Computed properties of CaMnCl6 (R-3)

CaMnCl6 was derived from CaTiF6 (R-3) by replacing F by Cl, then replacing Ti by Mn.

How was it computed?
The geometry is from HSE06 (VASP, 500 eV cutoff) under symmetry constraints. Single-point runs followed with PBEsol+U+SOC (VASP; U = 3.9 eV on Mn d). Values from r2SCAN (VASP) follow a separate relaxation.

Computing times, on virtual CPUs of a shared Intel Xeon server
Method | k-points | One run
HSE06 (VASP) | 2×2×2 | not given
r2SCAN (VASP) | 5×5×5 | not given
PBEsol+U+SOC (VASP) | 5×5×5 | not given
SCAN (GPAW) | 5×5×5 | 4.9 min on 6 CPUs
SCAN+rVV10 (VASP) | 5×5×5 | not given
TPSSh (VASP) | 3×3×3 | not given
One run is the wall time to compute the 8-atom cell from scratch, at fixed geometry with those k-points, plus any analysis of its bands, orbitals and charges, which differs between methods. Semilocal runs correct the energies, forces and stresses of HSE06 (VASP) and TPSSh (VASP) for a coarse k-mesh, and a single run's time leaves them out.

The formation energy's elemental references include antiferromagnetic fcc Mn. The HSE06 k-mesh is coarse, which can put its gap about 0.1 eV off. Bulk CaMnCl6 was computed with parallel spins. At its relaxed geometry under PBEsol, one antiparallel start ends within 15 meV per magnetic atom, so the true order is left open.

Where are the atoms?
The crystal is trigonal (R-3). Its primitive cell in POSCAR format:
CaMnCl6
1.0
3.1471 1.817 5.7479
-3.1471 1.817 5.7479
0 -3.634 5.7479
Cl Ca Mn
6 1 1
Direct
0.1188 0.4434 0.7105
0.8812 0.5566 0.2895
0.4434 0.7105 0.1188
0.5566 0.2895 0.8812
0.7105 0.1188 0.4434
0.2895 0.8812 0.5566
0 0 0
0.5 0.5 0.5

What does the calculation predict?
Property | HSE06 | r2SCAN | PBEsol+U+SOC
Band gap (eV) | 2.11 | 1.41 | 0.93
Formation energy (eV/atom) | −1.415 | −1.653 | n/a
Spin moment per atom (μB) | 0.38 | 0.37 | 0.38
Volume per atom (Å³) | 24.65 | 23.98 | n/a
Bulk modulus (GPa) | 21 | 27 | n/a

In HSE06 the valence edge is mainly Cl p; the conduction edge is mainly Mn d and Cl p. Local-orbital LDA in the program SIESTA disagrees on the volume per atom, giving 21.37 Å³.

What is known of its stability?
At 0 K, PBEsol in the program VASP finds no imaginary vibration at the zone centre.